Relaxed structures: TiF

Biaxial strain was applied to TiF in the (0001) plane. Positive strain is tensile. The atoms and the rest of the lattice relaxed, so that the only stress is the imposed one.

TiF (R-3m), relaxed in HSE06+D3(BJ):
{"group": "R-3m", "cell": {"a": 2.916, "c": 20.296}, "sites": [["F", "6c", 0, 0, 0.3882], ["Ti", "6c", 0, 0, 0.2183]]}

TiF (R-3m), -2% biaxial strain in the (0001) plane, relaxed in r2SCAN+D3(BJ):
{"group": "R-3m", "cell": {"a": 2.886, "c": 20.89}, "sites": [["F", "6c", 0, 0, 0.389], ["Ti", "6c", 0, 0, 0.2182]]}

TiF (R-3m), -2% biaxial strain in the (0001) plane, relaxed in rVV10:
{"group": "R-3m", "cell": {"a": 2.927, "c": 21.125}, "sites": [["F", "6c", 0, 0, 0.389], ["Ti", "6c", 0, 0, 0.2181]]}

TiF (R-3m), -2% biaxial strain in the (0001) plane, relaxed in HSE06+D3(BJ):
{"group": "R-3m", "cell": {"a": 2.858, "c": 20.562}, "sites": [["F", "6c", 0, 0, 0.3882], ["Ti", "6c", 0, 0, 0.218]]}

TiF (R-3m), -1% biaxial strain in the (0001) plane, relaxed in r2SCAN+D3(BJ):
{"group": "R-3m", "cell": {"a": 2.915, "c": 20.743}, "sites": [["F", "6c", 0, 0, 0.389], ["Ti", "6c", 0, 0, 0.2184]]}

TiF (R-3m), -1% biaxial strain in the (0001) plane, relaxed in rVV10:
{"group": "R-3m", "cell": {"a": 2.957, "c": 20.967}, "sites": [["F", "6c", 0, 0, 0.389], ["Ti", "6c", 0, 0, 0.2183]]}

TiF (R-3m), -1% biaxial strain in the (0001) plane, relaxed in HSE06+D3(BJ):
{"group": "R-3m", "cell": {"a": 2.887, "c": 20.43}, "sites": [["F", "6c", 0, 0, 0.3882], ["Ti", "6c", 0, 0, 0.2181]]}

TiF (R-3m), +1% biaxial strain in the (0001) plane, relaxed in r2SCAN+D3(BJ):
{"group": "R-3m", "cell": {"a": 2.974, "c": 20.422}, "sites": [["F", "6c", 0, 0, 0.3889], ["Ti", "6c", 0, 0, 0.2187]]}

TiF (R-3m), +1% biaxial strain in the (0001) plane, relaxed in rVV10:
{"group": "R-3m", "cell": {"a": 3.017, "c": 20.628}, "sites": [["F", "6c", 0, 0, 0.3888], ["Ti", "6c", 0, 0, 0.2188]]}

TiF (R-3m), +1% biaxial strain in the (0001) plane, relaxed in HSE06+D3(BJ):
{"group": "R-3m", "cell": {"a": 2.946, "c": 20.159}, "sites": [["F", "6c", 0, 0, 0.3882], ["Ti", "6c", 0, 0, 0.2185]]}

TiF (R-3m), +2% biaxial strain in the (0001) plane, relaxed in r2SCAN+D3(BJ):
{"group": "R-3m", "cell": {"a": 3.003, "c": 20.258}, "sites": [["F", "6c", 0, 0, 0.3888], ["Ti", "6c", 0, 0, 0.219]]}

TiF (R-3m), +2% biaxial strain in the (0001) plane, relaxed in rVV10:
{"group": "R-3m", "cell": {"a": 3.047, "c": 20.459}, "sites": [["F", "6c", 0, 0, 0.3888], ["Ti", "6c", 0, 0, 0.219]]}

TiF (R-3m), +2% biaxial strain in the (0001) plane, relaxed in HSE06+D3(BJ):
{"group": "R-3m", "cell": {"a": 2.975, "c": 20.028}, "sites": [["F", "6c", 0, 0, 0.3881], ["Ti", "6c", 0, 0, 0.2188]]}

TiF (R-3m), +2% biaxial strain in the (0001) plane, other dimensions held, relaxed in r2SCAN+D3(BJ):
{"group": "R-3m", "cell": {"a": 3.003, "c": 20.585}, "sites": [["F", "6c", 0, 0, 0.3902], ["Ti", "6c", 0, 0, 0.2182]]}

TiF (R-3m), +2% biaxial strain in the (0001) plane, other dimensions held, relaxed in rVV10:
{"group": "R-3m", "cell": {"a": 3.047, "c": 20.802}, "sites": [["F", "6c", 0, 0, 0.3903], ["Ti", "6c", 0, 0, 0.2182]]}

TiF (R-3m), +2% biaxial strain in the (0001) plane, other dimensions held, relaxed in HSE06+D3(BJ):
{"group": "R-3m", "cell": {"a": 2.975, "c": 20.296}, "sites": [["F", "6c", 0, 0, 0.3893], ["Ti", "6c", 0, 0, 0.2182]]}
